Relaxed structures: Ge5SSeTe3

Films of Ge5SSeTe3 with (010) faces were cut to different thicknesses. Each has the bulk's composition, and bare surfaces. Indices refer to the conventional cell of the ordered crystal (Cm). The in-plane lattice was held at the bulk's, and all atoms relaxed.

The (010) surface of Ge5SSeTe3 (Cm), 4.1 Å film, relaxed in PBE (GPAW):
20
Lattice="16.766 -0.0003 0 -0.8565 7.4739 0 0 0 15.0502" pbc="T T F"
Te 8.269 0.184 6.423
Te 11.394 3.232 6.363
Te 1.447 1.618 6.519
Ge 6.464 2.308 6.671
Ge 16.34 3.699 6.736
Se 14.351 6.197 6.665
Ge 13.495 0.767 6.827
Ge 2.825 6.601 6.769
Ge 9.533 5.325 6.909
S 4.468 4.798 7.005
S 4.896 1.061 8.045
Ge 9.961 1.588 8.141
Ge 13.066 4.504 8.223
Ge 3.253 2.864 8.281
Ge 15.911 7.436 8.314
Se 14.779 2.46 8.385
Ge 6.035 6.045 8.379
Te 1.019 5.355 8.532
Te 7.841 3.921 8.627
Te 10.966 6.969 8.687

The (010) surface of Ge5SSeTe3 (Cm), 6.2 Å film, relaxed in PBE (GPAW):
30
Lattice="16.766 -0.0003 0 -0.8565 7.4739 0 0 0 17.1004" pbc="T T F"
Te 8.259 0.304 6.457
Te 1.556 1.839 6.486
Te 11.393 3.26 6.524
Ge 13.676 0.623 6.675
Ge -0.331 3.568 6.673
Ge 9.592 5.099 6.656
Se 14.42 6.363 6.676
Ge 2.965 6.587 6.695
Ge 6.32 1.964 6.77
S 4.433 4.911 6.787
Ge 16.713 0.253 8.55
S 4.898 0.653 8.55
Ge 9.754 1.686 8.55
Se 14.831 2.32 8.55
Ge 3.016 3.336 8.55
Te 7.757 3.816 8.55
Ge 12.9 4.718 8.55
Te 1.015 5.366 8.55
Ge 5.851 6.141 8.55
Te 10.921 6.866 8.55
Ge 6.32 1.964 10.331
S 4.433 4.911 10.314
Ge 13.676 0.623 10.426
Ge -0.331 3.568 10.427
Ge 9.592 5.099 10.444
Se 14.42 6.363 10.424
Ge 2.965 6.587 10.406
Te 8.259 0.304 10.643
Te 1.556 1.839 10.615
Te 11.393 3.26 10.577

The (010) surface of Ge5SSeTe3 (Cm), 8.2 Å film, relaxed in PBE (GPAW):
40
Lattice="16.766 -0.0003 0 -0.8565 7.4739 0 0 0 19.1506" pbc="T T F"
Te 8.206 0.192 6.336
Te 11.411 3.221 6.294
Te 1.459 1.678 6.382
Se 14.375 6.25 6.57
Ge 13.587 0.739 6.747
Ge 6.348 2.208 6.669
Ge -0.392 3.701 6.726
Ge 9.572 5.266 6.684
Ge 2.921 6.642 6.675
S 4.459 4.83 6.8
Ge 9.91 1.561 8.098
Ge 0.017 0.032 8.243
S 4.863 0.969 8.18
Ge 3.159 2.846 8.223
Ge 13.041 4.514 8.153
Ge 5.97 6.048 8.253
Se 14.818 2.464 8.393
Te 7.868 3.951 8.456
Te 1.087 5.422 8.479
Te 10.956 6.925 8.522
Te 11.385 3.188 10.628
Te 8.296 0.214 10.695
Te 1.515 1.685 10.672
Se 14.39 6.201 10.758
Ge 6.399 2.311 10.898
Ge -0.411 3.769 10.908
Ge 2.731 6.583 10.928
Ge 13.47 0.777 10.998
S 4.435 4.706 10.971
Ge 9.482 5.298 11.053
S 4.888 1.093 12.351
Ge 13.159 4.476 12.404
Ge -0.82 7.438 12.425
Ge 10 1.529 12.467
Ge 3.349 2.905 12.476
Ge 5.92 5.945 12.482
Se 14.804 2.513 12.581
Te 7.778 3.929 12.815
Te 1.03 5.415 12.769
Te 10.982 6.958 12.857
